Computed properties of ZnSc2In (Pmmm)

ZnSc2In was modelled from MgSc2In (Pmmm) by replacing Mg by Zn.

The geometry is from r2SCAN (our DFT code, 500 eV cutoff) under symmetry constraints. Values from the hybrid HSE06 (our DFT code) follow a separate relaxation.

Computing times, on virtual CPUs of a shared AMD EPYC server
Method | k-points | One run
r2SCAN (our DFT code) | 11×8×5 | 22 s on 1 CPU
MS-B86bl (VASP) | 11×8×5 | not given
MS2 (GPAW) | 11×8×5 | not given
HSE06 (our DFT code) | 9×7×4 | 31 s on 2 CPUs
HSE12s (our DFT code) | 9×7×4 | 34 s on 2 CPUs
One run is the wall time to compute the 4-atom cell from scratch, at fixed geometry with those k-points, plus any analysis of its bands, orbitals and charges, which differs between methods.

The cell's proportions changed by 37% as it relaxed. To within 0.02 Å, the relaxed crystal has the higher symmetry P4/mmm. In a test of crystals so near a higher symmetry, about one in twenty had stopped over 1 meV per atom short of its minimum. The plasma energy is the unscreened one, from the bands' slopes on the Fermi surface, which was sampled on a fine grid of its own, and not on the k-mesh. It is not the plasmon's energy, which is shifted by transitions between bands. Among metals that have been measured, Drude fits to optical data mostly come within 10% of such values for simple and noble metals. They are up to about 40% lower for transition metals and their compounds, and lower still for strongly correlated ones. The mean over directions is a root mean square. The resistivity is only the part that phonons cause in a perfect, ordered crystal, by the Boltzmann equation with harmonic phonons and no thermal expansion. In tests, half of 74 compounds measured 1.1 to 2 times r2SCAN's value, or 1.2 to 2.1 times PBEsol's, in part from their defects. A quarter measured more, carbides often several times as much, and a few about a third less than was computed. The mean over directions is the inverse of the mean conductivity, and is near a polycrystal's value. HSE06 tends to make a metal's bands too wide and its moments too large, so a GGA is often nearer to measurement.

Orthorhombic, Pmmm (No. 47), with a = 3.402 Å, b = 3.420 Å, c = 6.990 Å
Zn 1f (1/2, 1/2, 0)
Sc 2q (0, 0, 0.228)
In 1h (1/2, 1/2, 1/2)

Formation energy (eV/atom): r2SCAN gives −0.496, HSE06 gives −0.471
Volume per atom (Å³): r2SCAN gives 20.34, HSE06 gives 20.51
Resistivity from phonons at 300 K (mean over directions), in μΩ cm: r2SCAN gives 25.5
Drude plasma energy (mean over directions), in eV: r2SCAN gives 3.31

It has no band gap in r2SCAN, and the states at the Fermi level are mainly Sc d. It has none in HSE06 or HSE12s either.

At 0 K, r2SCAN finds no imaginary vibration in a supercell of 128 atoms.